Magnetic moments of Rb2ZnV2O7 (Cc)

The starting structure is that of Cs2CuP2O7 (Cc), with P replaced by V, Cs replaced by Rb, and Cu replaced by Zn.

Method
VASP relaxed the atoms and the lattice in PBE+U, with PBE PAW potentials (O, V_pv, Zn, Rb_sv), a 520 eV cutoff, Gaussian smearing of 0.05 eV, U = 3.25 eV on V d and 4×4×3 k-points along the computed cell's own vectors. r2SCAN was run once at that geometry, with no U, from the same starting spins. The spins are collinear and spin–orbit coupling is left out, so no moment has an orbital part. An atom's moment is the part within a sphere round it, so the atoms' moments needn't add up to the cell's.

Computing times, on virtual CPUs of a shared server
Method | k-points | Work | Runs | Total CPU time
PBE+U (VASP) | 4×4×3 | 1 cell of 24 atoms, relaxed | 4 | 4.7 h
r2SCAN (VASP) | 4×4×3 | 1 cell of 24 atoms, fixed geometry | 1 | 2.5 h
A total includes any relaxation, mostly from another method's geometry, and further runs for band edges, spin states, other properties or references, whose cells and meshes can differ.

The PBE+U formation energy is against the pure elements, each relaxed by the same method but with no U on V. It includes the fitted corrections of Wang et al. (2021) that the Materials Project uses: −0.687 eV for each O and −1.700 eV for each V. In a test on known compounds, such values lay typically 0.05 eV per atom from measured enthalpies, and over 0.18 in one case of ten. It doesn't show whether the crystal is stable against other compounds.

Results
Net spin moment of the 24-atom cell: PBE+U gives 0.00 μB, r2SCAN gives 0.00 μB
Formation energy: PBE+U gives −2.282 eV/atom
Volume: PBE+U gives 21.07 Å³ per atom

In PBE+U the state given has no atom with a moment of 0.1 μB or more, and a gap at the computed k-points. Its spins started with sizes of 3 μB on V. The crystal was first relaxed from a start with parallel spins, and two other patterns of signs were then tried at that geometry. Both ended with much the same moments as the first. An order that wasn't tried may lie lower. The relaxation kept the symmetry of the atoms and their starting spins. Any distortions of under 0.02 Å were then averaged out.

Structure
The crystal is monoclinic, Cc (No. 9), with a = 7.460 Å, b = 14.329 Å, c = 10.045 Å, β = 109.6°. These and the sites are of the conventional cell, and the computed one has 24 atoms.

Element | Site | Position | Spin moment in PBE+U (μB) | Spin moment in r2SCAN (μB)
O | 4a | 0.0890, 0.1725, 0.5743 | 0.00 | 0.00
O | 4a | 0.2376, 0.6422, 0.0845 | 0.00 | 0.00
O | 4a | 0.3680, 0.0527, 0.0289 | 0.00 | 0.00
O | 4a | 0.0893, 0.2589, 0.3235 | 0.00 | 0.00
O | 4a | 0.4357, 0.1947, 0.5227 | 0.00 | 0.00
O | 4a | 0.2157, 0.4462, 0.1061 | 0.00 | 0.00
O | 4a | 0.0549, 0.4692, 0.3344 | 0.00 | 0.00
V | 4a | 0.0847, 0.5413, 0.0133 | 0.00 | 0.00
V | 4a | 0.2140, 0.2420, 0.5019 | 0.00 | 0.00
Zn | 4a | 0.0766, 0.3695, 0.2024 | 0.00 | 0.00
Rb | 4a | 0.2022, 0.6847, 0.3684 | 0.00 | 0.00
Rb | 4a | 0.1340, 0.0134, 0.2046 | 0.00 | 0.00